Relaxed structures: Ag2CdGeS4

In Ag2CdGeS4, one Cd atom in 4 was replaced by Hg or Bi. All runs used one cell of 32 atoms, in which the atoms and the lattice relaxed.

Hg substituting for Cd in Ag2CdGeS4 (Pmn21), 1 in 4, relaxed in HSE06:
32
Lattice="0 -7.136 -6.6634 0 7.1409 -6.6685 7.8332 0.0024 -6.6659" pbc="T T T"
Ag 5.817 1.217 -16.642
S 5.724 -1.231 -15.849
Ag 1.913 -1.209 -13.3
Ag 5.913 -1.202 -13.31
Cd 3.916 2.563 -13.206
S 6.027 -5.895 -12.513
S 1.806 1.243 -12.516
S 6.025 1.243 -12.512
S 3.919 -2.299 -12.11
S 3.914 4.839 -12.113
Ag 2.016 1.215 -9.976
Ag 5.822 1.218 -9.973
Cd 0 -2.557 -9.872
Ge 3.919 -2.343 -9.887
Ge 3.914 4.795 -9.89
S 2.11 -1.233 -9.183
S 5.722 -1.228 -9.175
S 2.112 5.91 -9.178
S 3.918 -4.417 -9.098
S 3.915 2.722 -9.101
S 0 -4.835 -8.781
S 0 2.287 -8.778
Ge 0 -4.788 -6.557
Ag 1.92 -1.205 -6.644
Ag 5.92 -1.212 -6.635
Ge 0 2.351 -6.552
Cd 3.917 2.56 -6.54
S 0 -2.704 -5.788
S 1.808 1.241 -5.846
S 0 4.425 -5.77
Ag 2.011 1.216 -3.307
Hg 0 -2.576 -3.217

Hg substituting for Cd in Ag2CdGeS4 (Pmn21), 1 in 4, relaxed in PBEsol:
32
Lattice="0 -6.9672 -6.5868 0 6.9704 -6.5903 7.7635 0.0016 -6.5885" pbc="T T T"
Ag 5.77 1.212 -16.466
S 5.694 -1.158 -15.64
Ag 1.902 -1.21 -13.161
Ag 5.857 -1.202 -13.174
Cd 3.882 2.481 -13.044
S 5.956 -5.804 -12.342
S 1.807 1.165 -12.344
S 5.953 1.163 -12.336
S 3.886 -2.211 -12.003
Ag 1.994 1.211 -9.877
Ag 5.765 1.219 -9.87
Cd 0 -2.484 -9.755
Ge 3.884 -2.278 -9.767
Ge 3.879 4.691 -9.769
S 2.07 -1.159 -9.051
S 3.888 -4.369 -8.99
S 5.686 -1.148 -9.039
S 3.875 2.6 -8.992
S 2.078 5.821 -9.04
S 0 2.19 -8.709
Ag 1.906 -1.204 -6.585
Ag 5.862 -1.211 -6.572
Ge 0 -4.682 -6.48
Ge 0 2.284 -6.471
Cd 3.882 2.479 -6.456
S 0 -2.58 -5.727
S 1.81 1.162 -5.748
S 0 4.378 -5.705
S 3.878 -2.213 -5.415
Ag 1.999 1.218 -3.281
Hg 0 -2.496 -3.176
S 0 2.205 -2.13

Hg substituting for Cd in Ag2CdGeS4 (Pmn21), 1 in 4, relaxed in r2SCAN:
32
Lattice="0 -7.0953 -6.6597 0 7.1001 -6.6648 7.7919 0.0024 -6.6622" pbc="T T T"
Ag 5.772 1.228 -16.651
S 5.704 -1.196 -15.835
Ag 1.892 -1.22 -13.309
Ag 5.89 -1.21 -13.32
Cd 3.896 2.547 -13.188
S 5.989 -5.889 -12.5
S 1.803 1.209 -12.503
S 5.986 1.208 -12.494
S 3.899 -2.27 -12.103
S 3.893 4.828 -12.106
Ag 2.02 1.226 -9.989
Ag 5.771 1.229 -9.981
Cd 0 -2.545 -9.859
Ge 3.897 -2.314 -9.878
Ge 3.895 4.783 -9.88
S 2.088 -1.199 -9.172
S 5.695 -1.19 -9.16
S 2.097 5.908 -9.163
S 3.9 -4.389 -9.082
S 3.892 2.709 -9.085
S 0 -4.829 -8.781
S 0 2.247 -8.772
Ag 1.902 -1.213 -6.658
Ge 0 -4.773 -6.555
Ag 5.899 -1.222 -6.647
Ge 0 2.323 -6.543
Cd 3.896 2.544 -6.526
S 0 -2.685 -5.788
S 1.806 1.206 -5.832
S 0 4.4 -5.76
Ag 2.02 1.226 -3.318
Hg 0 -2.566 -3.21

Hg substituting for Cd in Ag2CdGeS4 (Pmn21), 1 in 4, relaxed in r2SCAN+rVV10:
32
Lattice="0 -7.0559 -6.6358 0 7.06 -6.6402 7.7307 0.0021 -6.638" pbc="T T T"
Ag 5.715 1.233 -16.603
S 5.665 -1.172 -15.776
Ag 1.869 -1.227 -13.273
Ag 5.854 -1.217 -13.283
Cd 3.865 2.533 -13.13
S 5.935 -5.874 -12.454
S 1.796 1.184 -12.457
S 5.932 1.182 -12.448
S 3.869 -2.249 -12.06
S 3.862 4.809 -12.062
Ag 2.015 1.231 -9.965
Ag 5.716 1.235 -9.956
Cd 0 -2.533 -9.816
Ge 3.867 -2.292 -9.839
Ge 3.864 4.766 -9.842
S 2.065 -1.174 -9.138
S 5.658 -1.166 -9.126
S 2.072 5.892 -9.128
S 3.87 -4.358 -9.038
S 3.861 2.7 -9.04
S 0 2.224 -8.741
Ag 1.877 -1.219 -6.645
Ag 5.862 -1.229 -6.635
Ge 0 -4.756 -6.529
Ge 0 2.3 -6.518
Cd 3.865 2.531 -6.492
S 0 -2.676 -5.755
S 1.799 1.18 -5.81
S 0 4.369 -5.729
Ag 2.015 1.233 -3.318
Hg 0 -2.556 -3.188
S 0 2.245 -2.114

Bi substituting for Cd in Ag2CdGeS4 (Pmn21), 1 in 4, spin-polarized, relaxed in HSE06:
32
Lattice="0 -7.0792 -6.7367 0 7.0586 -6.7147 7.9742 -0.0103 -6.7257" pbc="T T T"
Ag 6.096 1.25 -16.748
S 5.898 -1.279 -16.025
Ag 5.888 -1.162 -13.481
Ag 1.941 -1.291 -13.32
Cd 3.98 2.476 -13.314
S 6.156 -5.863 -12.604
S 1.818 1.206 -12.593
S 6.123 1.204 -12.585
S 4.015 -2.332 -12.171
S 3.959 4.737 -12.16
Ag 5.854 1.166 -10.067
Ag 1.879 1.261 -10.022
Cd 0 -2.672 -9.911
Ge 3.904 -2.37 -9.94
Ge 4.07 4.699 -9.929
S 2.076 -1.268 -9.3
S 4.003 -4.447 -9.166
S 3.971 2.622 -9.155
S 5.624 -1.215 -9.131
S 2.35 5.854 -9.12
S 0 2.436 -8.777
Ag 2.086 -1.152 -6.755
Ge 0 -4.848 -6.709
Ag 6.033 -1.281 -6.594
Ge 0 2.282 -6.586
Cd 3.994 2.487 -6.589
S 0 -2.657 -6.265
S 1.851 1.215 -5.859
S 0 4.347 -5.739
Bi 0 -2.046 -3.663
Ag 2.12 1.176 -3.341
S 0 2.073 -2.189

Bi substituting for Cd in Ag2CdGeS4 (Pmn21), 1 in 4, spin-polarized, relaxed in PBEsol:
32
Lattice="0 -6.8692 -6.6636 0 6.8311 -6.6223 7.9614 -0.019 -6.643" pbc="T T T"
Ag 6.065 1.262 -16.579
S 5.9 -1.182 -15.792
Ag 5.877 -1.196 -13.302
Ag 1.948 -1.299 -13.175
Cd 3.966 2.351 -13.151
S 6.13 -5.738 -12.439
S 1.831 1.112 -12.418
S 6.084 1.113 -12.407
S 3.991 -2.239 -12.061
S 3.97 4.611 -12.041
Ag 5.888 1.106 -9.955
Ag 1.896 1.281 -9.936
Cd 0 -2.54 -9.766
Ge 3.877 -2.306 -9.816
Ge 4.085 4.544 -9.796
S 3.979 -4.41 -9.075
S 2.061 -1.163 -9.149
S 3.983 2.44 -9.055
S 5.627 -1.185 -8.979
S 2.335 5.665 -8.959
S 0 2.406 -8.762
Ag 2.084 -1.177 -6.66
Ge 0 -4.715 -6.639
Ag 6.013 -1.28 -6.532
Ge 0 2.218 -6.486
Cd 3.996 2.37 -6.508
S 0 -2.513 -6.209
S 1.877 1.132 -5.764
S 0 4.304 -5.648
Bi 0 -2.079 -3.529
Ag 2.074 1.125 -3.312
S 0 1.982 -2.208

Bi substituting for Cd in Ag2CdGeS4 (Pmn21), 1 in 4, spin-polarized, relaxed in r2SCAN:
32
Lattice="0 -7.0482 -6.7503 0 7.0017 -6.7008 7.9137 -0.0232 -6.7256" pbc="T T T"
Ag 6.098 1.222 -16.752
S 5.86 -1.279 -16.026
Ag 5.835 -1.183 -13.502
Ag 1.92 -1.33 -13.332
Cd 3.941 2.432 -13.301
S 6.101 -5.886 -12.595
S 1.812 1.138 -12.571
S 6.068 1.151 -12.576
S 3.996 -2.332 -12.168
S 3.918 4.693 -12.144
Ag 5.771 1.161 -10.088
Ag 1.816 1.245 -10.027
Cd 0 -2.708 -9.876
Ge 3.885 -2.364 -9.935
Ge 4.029 4.661 -9.91
S 2.053 -1.256 -9.301
S 3.997 -4.444 -9.163
S 5.596 -1.197 -9.11
S 3.917 2.581 -9.139
S 2.318 5.828 -9.086
S 0 2.474 -8.77
Ag 2.079 -1.159 -6.776
Ge 0 -4.862 -6.728
Ag 5.994 -1.307 -6.606
Ge 0 2.263 -6.575
Cd 3.973 2.455 -6.575
S 0 -2.664 -6.337
S 1.846 1.175 -5.851
S 0 4.315 -5.694
Bi 0 -2.008 -3.717
Ag 2.143 1.184 -3.362
S 0 1.987 -2.194

Bi substituting for Cd in Ag2CdGeS4 (Pmn21), 1 in 4, spin-polarized, relaxed in r2SCAN+rVV10:
32
Lattice="0 -7.018 -6.7487 0 6.9418 -6.6679 7.8295 -0.0381 -6.7083" pbc="T T T"
Ag 6.084 1.195 -16.705
S 5.805 -1.292 -15.996
Ag 5.769 -1.203 -13.49
Ag 1.893 -1.372 -13.31
Cd 3.89 2.387 -13.252
S 6.028 -5.906 -12.56
S 1.801 1.074 -12.519
S 5.997 1.101 -12.541
S 3.965 -2.343 -12.136
S 3.864 4.637 -12.096
Ag 5.672 1.151 -10.077
Ag 1.746 1.233 -9.997
Ge 3.854 -2.363 -9.908
Ge 3.975 4.617 -9.868
Cd 0 -2.749 -9.811
S 2.025 -1.254 -9.288
S 3.977 -4.435 -9.134
S 5.558 -1.192 -9.083
S 3.853 2.545 -9.094
S 2.271 5.788 -9.042
S 0 2.52 -8.73
Ag 2.061 -1.165 -6.782
Ge 0 -4.879 -6.729
Ag 5.936 -1.333 -6.601
Ge 0 2.246 -6.543
Cd 3.939 2.426 -6.544
S 0 -2.684 -6.384
S 1.832 1.139 -5.832
S 0 4.272 -5.625
Bi 0 -1.974 -3.767
Ag 2.158 1.189 -3.369
S 0 1.905 -2.188
